Relaxed structures: HfTiW14

One point defect at a time was put into HfTiW14: W vacancy (site 2 of 6); W vacancy (site 4 of 6); W vacancy (site 5 of 6). The perfect cell has 32 atoms. Its lattice was held, and the atoms relaxed.

A neutral W vacancy (site 2 of 6) in HfTiW14 (Cmmm), 32-atom cell, relaxed in r2SCAN:
{"group": "Immm", "cell": {"a": 6.347, "b": 9.023, "c": 17.998}, "sites": [["Hf", "4j", 0, 0.5, 0.2493], ["Ti", "4i", 0, 0, 0.2486], ["W", "2a", 0, 0, 0], ["W", "2b", 0, 0.5, 0.5], ["W", "2c", 0, 0, 0.5], ["W", "8k", 0.25, 0.25, 0.25], ["W", "8l", 0, 0.2476, 0.3753], ["W", "8l", 0, 0.2497, 0.1235], ["W", "8m", 0.2477, 0.5, 0.1193], ["W", "8m", 0.2488, 0, 0.1215], ["W", "8n", 0.2478, 0.253, 0]]}

A neutral W vacancy (site 2 of 6) in HfTiW14 (Cmmm), 32-atom cell, relaxed in PBEsol:
{"group": "Immm", "cell": {"a": 6.314, "b": 8.979, "c": 17.904}, "sites": [["Hf", "4i", 0, 0, 0.2508], ["Ti", "4j", 0, 0.5, 0.2511], ["W", "2a", 0, 0, 0], ["W", "2b", 0, 0.5, 0.5], ["W", "2d", 0, 0.5, 0], ["W", "8k", 0.25, 0.25, 0.25], ["W", "8l", 0, 0.2504, 0.3764], ["W", "8l", 0, 0.2523, 0.1246], ["W", "8m", 0.2475, 0, 0.3805], ["W", "8m", 0.2487, 0.5, 0.3779], ["W", "8n", 0.2479, 0.2471, 0.5]]}

A neutral W vacancy (site 4 of 6) in HfTiW14 (Cmmm), 32-atom cell, relaxed in r2SCAN:
{"group": "C2/m", "cell": {"a": 11.032, "b": 17.998, "c": 6.347, "beta": 125.12}, "sites": [["Hf", "4e", 0.25, 0.25, 0], ["Ti", "4f", 0.25, 0.25, 0.5], ["W", "2a", 0, 0, 0], ["W", "2b", 0, 0.5, 0], ["W", "2c", 0, 0, 0.5], ["W", "4g", 0, 0.2493, 0], ["W", "4h", 0, 0.2501, 0.5], ["W", "4i", 0.2482, 0.5, 0.5013], ["W", "4i", 0.2482, 0.5, 0.9956], ["W", "8j", 0.0004, 0.3765, 0.2542], ["W", "8j", 0.0008, 0.1252, 0.2514], ["W", "8j", 0.2475, 0.3797, 0.746], ["W", "8j", 0.248, 0.3788, 0.2504]]}

A neutral W vacancy (site 4 of 6) in HfTiW14 (Cmmm), 32-atom cell, relaxed in PBEsol:
{"group": "C2/m", "cell": {"a": 10.976, "b": 17.904, "c": 6.314, "beta": 125.11}, "sites": [["Hf", "4e", 0.25, 0.25, 0], ["Ti", "4f", 0.25, 0.25, 0.5], ["W", "2a", 0, 0, 0], ["W", "2b", 0, 0.5, 0], ["W", "2d", 0, 0.5, 0.5], ["W", "4g", 0, 0.2504, 0], ["W", "4h", 0, 0.2498, 0.5], ["W", "4i", 0.2481, 0, 0.5011], ["W", "4i", 0.2481, 0, 0.9956], ["W", "8j", 0.0004, 0.1234, 0.2545], ["W", "8j", 0.0008, 0.3747, 0.2514], ["W", "8j", 0.2477, 0.1207, 0.7462], ["W", "8j", 0.2481, 0.1215, 0.2505]]}

A neutral W vacancy (site 5 of 6) in HfTiW14 (Cmmm), 32-atom cell, relaxed in r2SCAN:
31
Lattice="6.3471 0 0 0 -9.023 0 3.1736 4.5115 -8.9989" pbc="T T T"
Ti 3.174 0.033 -8.986
Hf 6.347 0.007 -8.986
W 4.778 2.261 -8.971
W 7.916 2.261 -8.971
Hf 3.174 4.486 -8.986
W 4.802 -4.54 -6.689
W 7.892 -4.54 -6.689
W 3.174 -2.25 -6.742
W 6.347 -2.265 -6.75
W 4.761 0.016 -6.681
W 7.933 0.016 -6.681
W 3.174 2.245 -6.745
W 3.174 -4.524 -4.515
W 6.347 -4.525 -4.505
W 1.591 -2.26 -4.501
W 4.756 -2.26 -4.501
W 3.174 0.01 -4.513
W 6.347 0.01 -4.507
W 4.784 2.256 -4.531
W 7.911 2.256 -4.531
W 3.174 -6.77 -2.256
W 6.347 -6.76 -2.251
W 1.578 -4.509 -2.307
W 4.769 -4.509 -2.307
W 6.347 -2.262 -2.26
W 1.603 0.001 -2.311
W 4.744 0.001 -2.311
W 3.174 -2.248 -2.249
Ti 3.174 -9.021 -0.002
W 1.578 -6.765 0
W 4.77 -6.765 0

A neutral W vacancy (site 5 of 6) in HfTiW14 (Cmmm), 32-atom cell, relaxed in PBEsol:
31
Lattice="6.3135 0 0 0 -8.979 0 3.1568 4.4895 -8.952" pbc="T T T"
Ti 3.157 0.029 -8.939
Hf 6.314 0.008 -8.938
W 4.751 2.251 -8.925
W 7.876 2.251 -8.925
Hf 3.157 4.468 -8.939
W 4.777 -4.518 -6.661
W 7.85 -4.518 -6.661
W 6.314 -2.254 -6.712
W 3.157 -2.241 -6.705
W 4.736 0.015 -6.654
W 7.891 0.015 -6.654
W 3.157 2.234 -6.71
W 3.157 -4.502 -4.491
W 6.314 -4.502 -4.482
W 1.581 -2.249 -4.475
W 4.732 -2.249 -4.475
W 3.157 0.01 -4.489
W 6.314 0.009 -4.484
W 4.759 2.245 -4.509
W 7.868 2.245 -4.509
W 1.569 -4.487 -2.288
W 4.744 -4.487 -2.288
W 1.594 0.002 -2.293
W 4.72 0.002 -2.293
W 3.157 -6.737 -2.25
W 6.314 -6.727 -2.241
W 6.314 -2.251 -2.243
W 3.157 -2.237 -2.236
Ti 3.157 -8.976 0
W 1.57 -6.732 0
W 4.743 -6.732 0
